Relaxed structures: CsV5Se8

In CsV5Se8, one Se atom in 24 (site 4 of 4) was replaced by Sb or I. All runs used one cell of 42 atoms, in which the atoms and the lattice relaxed.

CsV5Se8 (C2/m), spin-polarized, relaxed in PBEsol (doubtful):
{"group": "C2/m", "cell": {"a": 18.113, "b": 3.422, "c": 9.199, "beta": 102.71}, "sites": [["Cs", "2a", 0, 0, 0], ["Se", "4i", 0.0694, 0, 0.6787], ["Se", "4i", 0.0887, 0.5, 0.3226], ["Se", "4i", 0.1683, 0.5, 0.9976], ["Se", "4i", 0.2406, 0.5, 0.6469], ["V", "2d", 0, 0.5, 0.5], ["V", "4i", 0.1452, 0, 0.498], ["V", "4i", 0.2056, 0, 0.8278]]}

CsV5Se8 (C2/m), spin-polarized, relaxed in r2SCAN (doubtful):
{"group": "C2/m", "cell": {"a": 18.714, "b": 3.69, "c": 9.264, "beta": 103.64}, "sites": [["Cs", "2a", 0, 0, 0], ["Se", "4i", 0.0712, 0, 0.6677], ["Se", "4i", 0.0899, 0.5, 0.3326], ["Se", "4i", 0.1679, 0.5, 0.9894], ["Se", "4i", 0.2395, 0.5, 0.6526], ["V", "2d", 0, 0.5, 0.5], ["V", "4i", 0.1525, 0, 0.4959], ["V", "4i", 0.2064, 0, 0.8363]]}

Sb substituting for Se (site 4 of 4) in CsV5Se8 (C2/m), 1 in 24, spin-polarized, relaxed in PBEsol (doubtful):
42
Lattice="2.075 0 -9.0116 0 10.273 0 9.0709 5.1365 0.0318" pbc="T T T"
Se 8.075 3.416 -8.986
Se 8.075 6.857 -8.986
Cs 2.11 3.4 -8.889
Cs 2.11 6.873 -8.889
Se 8.106 10.273 -8.946
V 7.048 5.136 -7.492
V 7.06 8.57 -7.452
V 7.06 11.976 -7.452
Se 3.021 1.683 -6.082
Se 3.049 5.136 -6.074
Se 9.197 5.136 -6.125
Se 9.211 8.537 -6.055
Se 3.021 8.59 -6.082
Se 9.211 12.008 -6.055
Se 6.027 3.438 -5.851
Se 6.027 6.835 -5.851
Se 6.059 10.273 -5.801
V 1.108 5.136 -4.566
V 1.043 1.617 -4.515
V 3.693 3.39 -4.508
V 7.444 5.136 -4.492
V 3.693 6.883 -4.508
V 7.415 8.471 -4.503
V 1.043 8.656 -4.515
V 3.697 10.273 -4.486
V 7.415 12.075 -4.503
Se 5.097 5.136 -3.186
Se 5.107 8.559 -3.157
Se 5.107 11.987 -3.157
Se 1.904 3.406 -2.935
Se 8.15 6.827 -2.894
Se 1.904 6.867 -2.935
Se 1.942 10.273 -2.865
Se 8.15 13.719 -2.894
Sb 8.094 10.273 -2.727
V 4.071 3.444 -1.562
V 4.071 6.829 -1.562
V 4.101 10.273 -1.517
Se 3.037 5.136 -0.044
Cs 9.063 5.136 0.014
Se 3.069 8.556 -0.029
Se 3.069 11.99 -0.029

Sb substituting for Se (site 4 of 4) in CsV5Se8 (C2/m), 1 in 24, spin-polarized, relaxed in r2SCAN (doubtful):
42
Lattice="2.1764 0 -9.0574 0 11.0923 0 9.3301 5.5462 -0.0104" pbc="T T T"
Se 8.343 3.697 -8.974
Se 8.343 7.395 -8.974
Se 8.352 11.092 -8.955
Cs 2.221 3.656 -8.941
Cs 2.221 7.436 -8.941
V 7.283 5.546 -7.604
V 7.295 9.245 -7.587
V 7.295 12.94 -7.587
Se 3.147 5.546 -6.053
Se 9.452 5.546 -6.069
Se 9.453 9.251 -6.052
Se 9.453 12.933 -6.052
Se 3.139 1.835 -6.033
Se 3.139 9.257 -6.033
Se 6.262 3.711 -5.939
Se 6.262 7.382 -5.939
Se 6.293 11.092 -5.906
V 3.94 3.697 -4.572
V 1.138 5.546 -4.579
V 3.94 7.395 -4.572
V 10.414 7.389 -4.554
V 3.944 11.092 -4.556
V 10.414 14.796 -4.554
V 7.561 5.546 -4.516
V 7.557 9.195 -4.536
V 7.557 12.989 -4.536
Se 5.224 5.546 -3.161
Se 5.227 9.243 -3.161
Se 5.227 12.942 -3.161
Se 2.041 3.695 -3.028
Se 2.041 7.397 -3.028
Se 8.377 7.393 -3.038
Se 2.048 11.092 -3.018
Se 8.377 14.792 -3.038
Sb 8.335 11.092 -2.822
V 4.202 3.688 -1.504
V 4.202 7.404 -1.504
V 4.217 11.092 -1.487
Se 3.151 5.546 -0.131
Se 3.158 9.25 -0.114
Se 3.158 12.935 -0.114
Cs 9.319 5.546 -0.029

I substituting for Se (site 4 of 4) in CsV5Se8 (C2/m), 1 in 24, spin-polarized, relaxed in PBEsol (doubtful):
42
Lattice="2.1204 0 -8.9375 0 10.4111 0 9.143 5.2056 0.002" pbc="T T T"
Cs 2.111 3.434 -8.877
Cs 2.111 6.978 -8.877
Se 8.216 6.981 -8.927
Se 8.215 10.411 -8.88
Se 8.216 13.841 -8.927
Cs 2.194 10.411 -8.829
V 7.114 5.206 -7.604
V 7.194 8.704 -7.387
V 7.194 12.118 -7.387
Se 3.096 5.206 -6.196
Se 9.231 5.206 -6.15
Se 3.055 1.768 -5.967
Se 3.055 8.643 -5.967
Se 6.057 3.548 -5.936
Se 6.057 6.863 -5.936
Se 9.285 8.669 -5.884
Se 9.285 12.153 -5.884
Se 6.129 10.411 -5.711
V 3.755 3.678 -4.47
V 1.481 5.206 -4.458
V 7.478 5.206 -4.511
V 3.755 6.733 -4.47
V 10.165 6.72 -4.485
V 7.328 8.327 -4.499
V 3.646 10.411 -4.463
V 7.328 12.495 -4.499
V 10.165 14.103 -4.485
Se 5.077 8.629 -3.164
Se 5.077 12.193 -3.164
Se 5.2 5.206 -3.111
I 8.221 10.411 -2.96
Se 1.987 3.409 -2.902
Se 8.235 6.838 -2.867
Se 1.987 7.003 -2.902
Se 8.235 13.984 -2.867
Se 1.953 10.411 -2.803
V 4.132 3.469 -1.48
V 4.132 6.942 -1.48
V 4.158 10.411 -1.536
Se 2.996 5.206 -0.129
Se 3.134 8.688 -0.013
Se 3.134 12.134 -0.013
